Relaxed structures: Ti7CoCu8

A uniaxial stress strained Ti7CoCu8 along [001]. Positive strain is tensile. Indices refer to the conventional cell of the ordered crystal (Pmm2). On the tetragonal axes of the simpler crystal in which Ti and Co aren't told apart, [001] is of the type <001>. The atoms and the rest of the lattice relaxed, so that the only stress is the imposed one.

Ti7CoCu8 (Pmm2), relaxed in PBEsol (VASP):
{"group": "Pmm2", "cell": {"a": 3.072, "b": 12.126, "c": 5.777}, "sites": [["Co", "1a", 0, 0, 0.4139], ["Cu", "1a", 0, 0, 0.8947], ["Cu", "1b", 0, 0.5, 0.8814], ["Cu", "2g", 0, 0.2373, 0.8894], ["Cu", "2h", 0.5, 0.1091, 0.1319], ["Cu", "2h", 0.5, 0.3743, 0.0992], ["Ti", "1b", 0, 0.5, 0.3513], ["Ti", "2g", 0, 0.2495, 0.3434], ["Ti", "2h", 0.5, 0.1176, 0.6249], ["Ti", "2h", 0.5, 0.3707, 0.6406]]}

Ti7CoCu8 (Pmm2), -3% uniaxial strain along [001], relaxed in r2SCAN (VASP):
{"group": "Pmm2", "cell": {"a": 3.131, "b": 12.346, "c": 5.646}, "sites": [["Co", "1a", 0, 0, 0.4116], ["Cu", "1a", 0, 0, 0.902], ["Cu", "1b", 0, 0.5, 0.881], ["Cu", "2g", 0, 0.2379, 0.8851], ["Cu", "2h", 0.5, 0.1102, 0.1306], ["Cu", "2h", 0.5, 0.3739, 0.1014], ["Ti", "1b", 0, 0.5, 0.3493], ["Ti", "2g", 0, 0.2491, 0.3427], ["Ti", "2h", 0.5, 0.1165, 0.6272], ["Ti", "2h", 0.5, 0.3712, 0.6412]]}

Ti7CoCu8 (Pmm2), -3% uniaxial strain along [001], relaxed in PBEsol (VASP):
{"group": "Pmm2", "cell": {"a": 3.106, "b": 12.279, "c": 5.604}, "sites": [["Co", "1a", 0, 0, 0.4115], ["Cu", "1a", 0, 0, 0.8992], ["Cu", "1b", 0, 0.5, 0.8802], ["Cu", "2g", 0, 0.2385, 0.8851], ["Cu", "2h", 0.5, 0.1108, 0.1307], ["Cu", "2h", 0.5, 0.3744, 0.1024], ["Ti", "1b", 0, 0.5, 0.3508], ["Ti", "2g", 0, 0.2494, 0.3444], ["Ti", "2h", 0.5, 0.117, 0.6259], ["Ti", "2h", 0.5, 0.3711, 0.6406]]}

Ti7CoCu8 (Pmm2), -1.5% uniaxial strain along [001], relaxed in r2SCAN (VASP):
{"group": "Pmm2", "cell": {"a": 3.117, "b": 12.258, "c": 5.733}, "sites": [["Co", "1a", 0, 0, 0.4125], ["Cu", "1a", 0, 0, 0.9002], ["Cu", "1b", 0, 0.5, 0.882], ["Cu", "2g", 0, 0.2374, 0.8869], ["Cu", "2h", 0.5, 0.1093, 0.1309], ["Cu", "2h", 0.5, 0.3738, 0.0999], ["Ti", "1b", 0, 0.5, 0.3496], ["Ti", "2g", 0, 0.2491, 0.3424], ["Ti", "2h", 0.5, 0.1167, 0.6267], ["Ti", "2h", 0.5, 0.371, 0.6411]]}

Ti7CoCu8 (Pmm2), -1.5% uniaxial strain along [001], relaxed in PBEsol (VASP):
{"group": "Pmm2", "cell": {"a": 3.089, "b": 12.199, "c": 5.691}, "sites": [["Co", "1a", 0, 0, 0.4125], ["Cu", "1a", 0, 0, 0.8972], ["Cu", "1b", 0, 0.5, 0.8809], ["Cu", "2g", 0, 0.2379, 0.8873], ["Cu", "2h", 0.5, 0.1099, 0.1313], ["Cu", "2h", 0.5, 0.3743, 0.1008], ["Ti", "1b", 0, 0.5, 0.351], ["Ti", "2g", 0, 0.2494, 0.3439], ["Ti", "2h", 0.5, 0.1172, 0.6255], ["Ti", "2h", 0.5, 0.3709, 0.6405]]}

Ti7CoCu8 (Pmm2), +1.5% uniaxial strain along [001], relaxed in r2SCAN (VASP):
{"group": "Pmm2", "cell": {"a": 3.079, "b": 12.129, "c": 5.908}, "sites": [["Co", "1a", 0, 0, 0.4154], ["Cu", "1a", 0, 0, 0.8953], ["Cu", "1b", 0, 0.5, 0.8829], ["Cu", "2g", 0, 0.2363, 0.8915], ["Cu", "2h", 0.5, 0.1079, 0.1323], ["Cu", "2h", 0.5, 0.374, 0.0964], ["Ti", "1b", 0, 0.5, 0.3504], ["Ti", "2g", 0, 0.2495, 0.3414], ["Ti", "2h", 0.5, 0.1176, 0.6252], ["Ti", "2h", 0.5, 0.3705, 0.6411]]}

Ti7CoCu8 (Pmm2), +1.5% uniaxial strain along [001], relaxed in PBEsol (VASP):
{"group": "Pmm2", "cell": {"a": 3.054, "b": 12.057, "c": 5.864}, "sites": [["Co", "1a", 0, 0, 0.4155], ["Cu", "1a", 0, 0, 0.8924], ["Cu", "1b", 0, 0.5, 0.8817], ["Cu", "2g", 0, 0.2367, 0.8915], ["Cu", "2h", 0.5, 0.1083, 0.1326], ["Cu", "2h", 0.5, 0.3743, 0.0976], ["Ti", "1b", 0, 0.5, 0.3517], ["Ti", "2g", 0, 0.2497, 0.3427], ["Ti", "2h", 0.5, 0.118, 0.6242], ["Ti", "2h", 0.5, 0.3705, 0.6406]]}

Ti7CoCu8 (Pmm2), +3% uniaxial strain along [001], relaxed in r2SCAN (VASP):
{"group": "Pmm2", "cell": {"a": 3.058, "b": 12.07, "c": 5.995}, "sites": [["Co", "1a", 0, 0, 0.4163], ["Cu", "1a", 0, 0, 0.8935], ["Cu", "1b", 0, 0.5, 0.8831], ["Cu", "2g", 0, 0.2356, 0.8935], ["Cu", "2h", 0.5, 0.1074, 0.1327], ["Cu", "2h", 0.5, 0.3742, 0.0951], ["Ti", "1b", 0, 0.5, 0.3512], ["Ti", "2g", 0, 0.2499, 0.3408], ["Ti", "2h", 0.5, 0.118, 0.6244], ["Ti", "2h", 0.5, 0.3703, 0.6413]]}

Ti7CoCu8 (Pmm2), +3% uniaxial strain along [001], relaxed in PBEsol (VASP):
{"group": "Pmm2", "cell": {"a": 3.035, "b": 11.994, "c": 5.951}, "sites": [["Co", "1a", 0, 0, 0.4166], ["Cu", "1a", 0, 0, 0.8902], ["Cu", "1b", 0, 0.5, 0.8819], ["Cu", "2g", 0, 0.236, 0.8935], ["Cu", "2h", 0.5, 0.1076, 0.1332], ["Cu", "2h", 0.5, 0.3744, 0.0964], ["Ti", "1b", 0, 0.5, 0.3524], ["Ti", "2g", 0, 0.25, 0.3421], ["Ti", "2h", 0.5, 0.1185, 0.6235], ["Ti", "2h", 0.5, 0.3702, 0.6408]]}

Ti7CoCu8 (Pmm2), +3% uniaxial strain along [001], other dimensions held, relaxed in r2SCAN (VASP):
{"group": "Pmm2", "cell": {"a": 3.098, "b": 12.191, "c": 5.995}, "sites": [["Co", "1a", 0, 0, 0.4196], ["Cu", "1a", 0, 0, 0.894], ["Cu", "1b", 0, 0.5, 0.8827], ["Cu", "2g", 0, 0.2362, 0.8922], ["Cu", "2h", 0.5, 0.1071, 0.1332], ["Cu", "2h", 0.5, 0.3741, 0.0956], ["Ti", "1b", 0, 0.5, 0.3502], ["Ti", "2g", 0, 0.2496, 0.3405], ["Ti", "2h", 0.5, 0.1175, 0.6246], ["Ti", "2h", 0.5, 0.3705, 0.6407]]}

Ti7CoCu8 (Pmm2), +3% uniaxial strain along [001], other dimensions held, relaxed in PBEsol (VASP):
{"group": "Pmm2", "cell": {"a": 3.073, "b": 12.124, "c": 5.951}, "sites": [["Co", "1a", 0, 0, 0.4198], ["Cu", "1a", 0, 0, 0.8907], ["Cu", "1b", 0, 0.5, 0.8814], ["Cu", "2g", 0, 0.2363, 0.8923], ["Cu", "2h", 0.5, 0.1074, 0.1337], ["Cu", "2h", 0.5, 0.3745, 0.0967], ["Ti", "1b", 0, 0.5, 0.3515], ["Ti", "2g", 0, 0.2498, 0.3417], ["Ti", "2h", 0.5, 0.118, 0.6235], ["Ti", "2h", 0.5, 0.3703, 0.6403]]}
